Relaxed structures: CrAl4

Films of CrAl4 were cut with (001), (100), (110) or (101) faces. Each has the bulk's composition, and bare surfaces. Indices refer to the conventional cell of the ordered crystal (I4/m). On the tetragonal axes of the simpler crystal in which Al and Cr aren't told apart, (001) is of the type {001}, (100) is of the type {210}, (110) is of the type {310} and (101) is of the type {215}. The in-plane lattice was held at the bulk's, and all atoms relaxed.

The (001) surface of CrAl4 (I4/m), 10.3 Å film, spin-polarized, relaxed in PBEsol (our DFT code) (doubtful):
30
Lattice="6.4366 0 0 0 6.4366 0 0 0 21.6059" pbc="T T F"
Al 1.964 0.679 6.382
Al 5.758 1.964 6.382
Al 0.679 4.472 6.382
Al 4.472 5.758 6.382
Cr 3.218 3.218 6.54
Cr 0 0 8.166
Al 3.906 1.315 8.196
Al 1.315 2.531 8.196
Al 5.121 3.906 8.196
Al 2.531 5.121 8.196
Al 1.864 0.658 9.94
Al 5.779 1.864 9.94
Cr 3.218 3.218 9.925
Al 0.658 4.573 9.94
Al 4.573 5.779 9.94
Cr 0 0 11.681
Al 3.876 1.355 11.666
Al 1.355 2.56 11.666
Al 5.082 3.876 11.666
Al 2.56 5.082 11.666
Al 1.903 0.687 13.41
Al 5.749 1.903 13.41
Cr 3.218 3.218 13.44
Al 0.687 4.533 13.41
Al 4.533 5.749 13.41
Cr 0 0 15.066
Al 3.897 1.254 15.224
Al 1.254 2.54 15.224
Al 5.183 3.897 15.224
Al 2.54 5.183 15.224

The (001) surface of CrAl4 (I4/m), 10.3 Å film, spin-polarized, relaxed in r2SCAN (VASP) (doubtful):
30
Lattice="6.2479 0 0 0 6.2479 0 0 0 21.6059" pbc="T T F"
Al 1.876 0.529 5.945
Al 5.719 1.876 5.945
Al 0.529 4.372 5.945
Al 4.372 5.719 5.945
Cr 3.124 3.124 6.051
Al 3.772 1.259 7.923
Al 1.259 2.476 7.923
Al 4.989 3.772 7.923
Al 2.476 4.989 7.923
Cr 0 0 7.978
Al 1.858 0.653 9.85
Al 5.594 1.858 9.85
Cr 3.124 3.124 9.834
Al 0.653 4.39 9.85
Al 4.39 5.594 9.85
Cr 0 0 11.772
Al 3.777 1.266 11.756
Al 1.266 2.471 11.756
Al 4.982 3.777 11.756
Al 2.471 4.982 11.756
Cr 3.124 3.124 13.628
Al 1.865 0.648 13.683
Al 5.6 1.865 13.683
Al 0.648 4.383 13.683
Al 4.383 5.6 13.683
Cr 0 0 15.555
Al 3.653 1.248 15.661
Al 1.248 2.595 15.661
Al 5 3.653 15.661
Al 2.595 5 15.661

The (100) surface of CrAl4 (I4/m), 9.7 Å film, spin-polarized, relaxed in PBEsol (our DFT code):
15
Lattice="3.4423 0 0 0 6.4366 0 0 0 22.1448" pbc="T T F"
Al 1.721 5.57 6.411
Al 0 1.345 6.987
Cr 1.721 3.197 7.933
Al 0 5.104 8.431
Al 1.721 0.636 9.164
Al 0 2.522 9.729
Al 1.721 4.606 10.39
Cr 0 0 11.072
Al 1.721 1.831 11.755
Al 0 3.914 12.416
Al 1.721 5.8 12.981
Al 0 1.332 13.714
Cr 1.721 3.239 14.212
Al 0 5.092 15.158
Al 1.721 0.866 15.734

The (100) surface of CrAl4 (I4/m), 9.7 Å film, spin-polarized, relaxed in r2SCAN (VASP) (doubtful):
15
Lattice="3.8211 0 0 0 6.2479 0 0 0 22.1448" pbc="T T F"
Al 1.911 5.508 6.611
Al 0 1.173 7.2
Cr 1.911 3.057 7.925
Al 0 4.964 8.521
Al 1.911 0.572 9.192
Al 0 2.463 9.777
Al 1.911 4.401 10.44
Cr 0 0 11.072
Al 1.911 1.847 11.705
Al 0 3.785 12.368
Al 1.911 5.676 12.953
Al 0 1.284 13.624
Cr 1.911 3.191 14.22
Al 0 5.075 14.945
Al 1.911 0.74 15.534

The (110) surface of CrAl4 (I4/m), 9.1 Å film, spin-polarized, relaxed in PBEsol (our DFT code):
10
Lattice="3.4423 0 0 -1.7212 4.5513 0 0 0 21.1142" pbc="T T F"
Al 1.721 3.66 6.585
Al 0 1.719 7.344
Cr 0 4.531 8.353
Al 1.721 2.721 9.118
Al 0 0.854 10.085
Al 0 3.698 11.03
Al 1.721 1.831 11.996
Cr 0 0.021 12.761
Al 0 2.833 13.771
Al 1.721 0.891 14.53

The (110) surface of CrAl4 (I4/m), 9.1 Å film, spin-polarized, relaxed in r2SCAN (VASP) (doubtful):
10
Lattice="3.8211 0 0 -1.9106 4.4179 0 0 0 21.1142" pbc="T T F"
Al 1.911 3.464 6.661
Al 0 1.707 7.357
Cr 0 4.368 8.374
Al 1.911 2.592 9.192
Al 0 0.865 10.095
Al 0 3.553 11.019
Al 1.911 1.826 11.922
Cr 0 0.05 12.74
Al 0 2.711 13.758
Al 1.911 0.954 14.453

The (101) surface of CrAl4 (I4/m), 12.1 Å film, spin-polarized, relaxed in PBEsol (our DFT code):
20
Lattice="4.8659 0 0 -0.6088 4.8277 0 0 0 24.524" pbc="T T F"
Al 3.003 3.467 6.485
Al 0.578 4.673 6.933
Cr 3.625 1.043 7.743
Al 1.309 2.162 8.189
Al 3.851 3.399 8.936
Al 1.589 4.619 9.499
Al 4.721 1.029 10.113
Cr 2.416 2.125 10.747
Al 0.169 3.286 11.398
Al 2.61 4.456 11.92
Al 1.034 0.912 12.604
Al 3.475 2.083 13.126
Cr 1.228 3.244 13.777
Al 3.789 4.339 14.411
Al 2.054 0.75 15.025
Al -0.207 1.969 15.588
Al 2.335 3.207 16.335
Cr 0.019 4.326 16.781
Al 3.066 0.696 17.591
Al 0.641 1.902 18.039

The (101) surface of CrAl4 (I4/m), 12.1 Å film, spin-polarized, relaxed in r2SCAN (VASP) (doubtful):
20
Lattice="4.8081 -0.0748 0 -0.6758 4.761 0 0 0 24.524" pbc="T T F"
Al 3.216 2.993 6.108
Al 0.855 4.21 6.634
Cr 3.951 0.656 7.346
Al 1.615 1.836 7.962
Al 4.06 3.043 8.672
Al 1.736 4.296 9.322
Al 0.058 0.818 9.968
Cr 2.515 1.953 10.64
Al 0.155 3.17 11.292
Al 2.569 4.366 11.912
Al 0.948 0.862 12.612
Al 3.362 2.058 13.232
Cr 1.002 3.276 13.884
Al 3.459 4.41 14.556
Al 1.782 0.932 15.202
Al 4.266 2.11 15.852
Al 1.903 3.393 16.562
Cr -0.434 4.572 17.178
Al 2.662 1.018 17.89
Al 0.301 2.235 18.416
